Crystal record: La2ZnIn (Pmm2)

The starting structure is a calculated one from the Alexandria database (agm003192367).

r2SCAN: meta-GGA DFT (our DFT code), gave the structure
HSE06: hybrid DFT (our DFT code), relaxed for itself

Computing times, on virtual CPUs of a shared AMD EPYC server
Method | k-points | One run
r2SCAN (our DFT code) | 9×7×6 | 47 s on 1 CPU
r2SCAN+rVV10 (our DFT code) | 9×7×6 | 29 s on 1 CPU
HSE06 (our DFT code) | 7×6×5 | 82 s on 2 CPUs
One run is the wall time to compute the 4-atom cell from scratch, at fixed geometry with those k-points, plus any analysis of its bands, orbitals and charges, which differs between methods.

The plasma energy is the unscreened one, from the bands' slopes on the Fermi surface, which was sampled on a fine grid of its own, and not on the k-mesh. It is not the plasmon's energy, which is shifted by transitions between bands. Among metals that have been measured, Drude fits to optical data mostly come within 10% of such values for simple and noble metals. They are up to about 40% lower for transition metals and their compounds, and lower still for strongly correlated ones. The mean over directions is a root mean square. The product ρλ of resistivity and mean free path follows from the Fermi surface alone, which was sampled on a fine grid of its own, and not on the k-mesh. It assumes one mean free path λ for all electrons, and gives neither ρ nor λ by itself. The smaller it is, the less resistivity a thin film's or wire's surfaces add. As a guide to real films it is rough: among metals that have been measured, fits to resistivity against thickness match it for some, and are larger for most, at times tenfold. The mean over directions is a harmonic one. HSE06 tends to make a metal's bands too wide and its moments too large, so a GGA is often nearer to measurement.

Method | Formation energy (eV/atom) | Volume per atom (Å³) | Drude plasma energy (mean over directions), in eV | Resistivity times mean free path, ρλ (mean over directions), in 10⁻¹⁶ Ω m²
r2SCAN | −0.468 | 28.13 | 2.62 | 23.0
HSE06 | −0.473 | 29.20 | n/a | n/a

It has no band gap in r2SCAN. It has none in HSE06 either. MS0 in the program VASP has no result, as its relaxation didn't settle in 14 steps.

At 0 K, PBEsol in our DFT code finds an imaginary vibration in a supercell of 64 atoms, which may only come from too few k-points.

data_La2ZnIn
_symmetry_space_group_name_H-M 'Pmm2'
_symmetry_Int_Tables_number 25
_cell_length_a 3.922
_cell_length_b 5.18
_cell_length_c 5.538
_cell_angle_alpha 90
_cell_angle_beta 90
_cell_angle_gamma 90
loop_
_atom_site_label
_atom_site_fract_x
_atom_site_fract_y
_atom_site_fract_z
Zn1 0.5 0 0.5563
In1 0.5 0.5 0.9098
La1 0 0 0.0345
La2 0 0.5 0.4327